Relaxed structures: TaHf5CN5

In TaHf5CN5, one Ta atom in 4 was replaced by Zr or W. All runs used one cell of 48 atoms, in which the atoms and the lattice relaxed.

TaHf5CN5 (P3m1), relaxed in r2SCAN+rVV10:
{"group": "P3m1", "cell": {"a": 3.202, "c": 15.538}, "sites": [["C", "1b", "1/3", "2/3", 0.6678], ["Hf", "1a", 0, 0, 0.5843], ["Hf", "1b", "1/3", "2/3", 0.4125], ["Hf", "1b", "1/3", "2/3", 0.9239], ["Hf", "1c", "2/3", "1/3", 0.2459], ["Hf", "1c", "2/3", "1/3", 0.7506], ["N", "1a", 0, 0, 0.3291], ["N", "1a", 0, 0, 0.8406], ["N", "1b", "1/3", "2/3", 0.1636], ["N", "1c", "2/3", "1/3", 0.0038], ["N", "1c", "2/3", "1/3", 0.4952], ["Ta", "1a", 0, 0, 0.0828]]}

W substituting for Ta in TaHf5CN5 (P3m1), 1 in 4, relaxed in r2SCAN (doubtful: the cells may differ in a second way, such as a distortion that only some of them made, so their differences needn't come from the stated change):
{"group": "P3m1", "cell": {"a": 6.41, "c": 15.61}, "sites": [["C", "1c", "2/3", "1/3", 0.3324], ["C", "3d", 0.1668, 0.3336, 0.3321], ["Hf", "1a", 0, 0, 0.416], ["Hf", "1b", "1/3", "2/3", 0.2487], ["Hf", "1b", "1/3", "2/3", 0.749], ["Hf", "1c", "2/3", "1/3", 0.0793], ["Hf", "1c", "2/3", "1/3", 0.5868], ["Hf", "3d", 0.0008, 0.5004, 0.4154], ["Hf", "3d", 0.1627, 0.3254, 0.0745], ["Hf", "3d", 0.1682, 0.3363, 0.5878], ["Hf", "3d", 0.3324, 0.1662, 0.2505], ["Hf", "3d", 0.3341, 0.1671, 0.7534], ["N", "1a", 0, 0, 0.1601], ["N", "1a", 0, 0, 0.6707], ["N", "1b", "1/3", "2/3", 0.0045], ["N", "1b", "1/3", "2/3", 0.5036], ["N", "1c", "2/3", "1/3", 0.84], ["N", "3d", 0.1625, 0.325, 0.8362], ["N", "3d", 0.3326, 0.1663, 0.5048], ["N", "3d", 0.3522, 0.1761, 0.9936], ["N", "3d", 0.5009, 0.0018, 0.159], ["N", "3d", 0.5023, 0.0045, 0.6707], ["Ta", "3d", 0.0295, 0.5147, 0.9152], ["W", "1a", 0, 0, 0.9295]]}

W substituting for Ta in TaHf5CN5 (P3m1), 1 in 4, relaxed in PBEsol (doubtful: the cells may differ in a second way, such as a distortion that only some of them made, so their differences needn't come from the stated change):
{"group": "P3m1", "cell": {"a": 6.375, "c": 15.505}, "sites": [["C", "1c", "2/3", "1/3", 0.3323], ["C", "3d", 0.1668, 0.3336, 0.3321], ["Hf", "1a", 0, 0, 0.4162], ["Hf", "1b", "1/3", "2/3", 0.2484], ["Hf", "1b", "1/3", "2/3", 0.7505], ["Hf", "1c", "2/3", "1/3", 0.079], ["Hf", "1c", "2/3", "1/3", 0.5871], ["Hf", "3d", 0.0006, 0.5003, 0.4159], ["Hf", "3d", 0.164, 0.328, 0.0753], ["Hf", "3d", 0.1677, 0.3355, 0.5875], ["Hf", "3d", 0.3326, 0.1663, 0.2496], ["Hf", "3d", 0.3343, 0.1671, 0.7541], ["N", "1a", 0, 0, 0.1599], ["N", "1a", 0, 0, 0.6709], ["N", "1b", "1/3", "2/3", 0.0022], ["N", "1b", "1/3", "2/3", 0.5034], ["N", "1c", "2/3", "1/3", 0.8414], ["N", "3d", 0.1635, 0.327, 0.8364], ["N", "3d", 0.3326, 0.1663, 0.5044], ["N", "3d", 0.347, 0.1735, 0.9933], ["N", "3d", 0.5006, 0.0011, 0.1594], ["N", "3d", 0.5013, 0.0026, 0.671], ["Ta", "3d", 0.0233, 0.5117, 0.9156], ["W", "1a", 0, 0, 0.9251]]}

W substituting for Ta in TaHf5CN5 (P3m1), 1 in 4, relaxed in r2SCAN+rVV10 (doubtful: the cells may differ in a second way, such as a distortion that only some of them made, so their differences needn't come from the stated change):
{"group": "P3m1", "cell": {"a": 6.395, "c": 15.571}, "sites": [["C", "1c", "2/3", "1/3", 0.3324], ["C", "3d", 0.1668, 0.3336, 0.3321], ["Hf", "1a", 0, 0, 0.4161], ["Hf", "1b", "1/3", "2/3", 0.2486], ["Hf", "1b", "1/3", "2/3", 0.7493], ["Hf", "1c", "2/3", "1/3", 0.0794], ["Hf", "1c", "2/3", "1/3", 0.5869], ["Hf", "3d", 0.0008, 0.5004, 0.4155], ["Hf", "3d", 0.1628, 0.3256, 0.0746], ["Hf", "3d", 0.1681, 0.3363, 0.5878], ["Hf", "3d", 0.3324, 0.1662, 0.2503], ["Hf", "3d", 0.3342, 0.1671, 0.7535], ["N", "1a", 0, 0, 0.1602], ["N", "1a", 0, 0, 0.6707], ["N", "1b", "1/3", "2/3", 0.0044], ["N", "1b", "1/3", "2/3", 0.5035], ["N", "1c", "2/3", "1/3", 0.8403], ["N", "3d", 0.1624, 0.3248, 0.8362], ["N", "3d", 0.3326, 0.1663, 0.5047], ["N", "3d", 0.352, 0.176, 0.9935], ["N", "3d", 0.5008, 0.0016, 0.1591], ["N", "3d", 0.5022, 0.0043, 0.6707], ["Ta", "3d", 0.0288, 0.5144, 0.9152], ["W", "1a", 0, 0, 0.9289]]}
